Relaxed structures: TiCo3

In TiCo3, every Co atom was replaced by Pd or Pt. Each began in the structure of TiCo3, and the atoms and the lattice relaxed within its symmetry.

TiPd3 (Pm-3m), relaxed in PBEsol (VASP):
{"group": "Pm-3m", "cell": {"a": 3.866}, "sites": [["Pd", "3c", 0, 0.5, 0.5], ["Ti", "1a", 0, 0, 0]]}

TiPt3 (Pm-3m), held on the lattice of TiCo3, relaxed in PBEsol (VASP):
{"group": "Pm-3m", "cell": {"a": 3.542}, "sites": [["Pt", "3c", 0, 0.5, 0.5], ["Ti", "1a", 0, 0, 0]]}

TiPt3 (Pm-3m), held on the lattice of TiCo3, relaxed in PBE (Quantum ESPRESSO):
{"group": "Pm-3m", "cell": {"a": 3.602}, "sites": [["Pt", "3c", 0, 0.5, 0.5], ["Ti", "1a", 0, 0, 0]]}
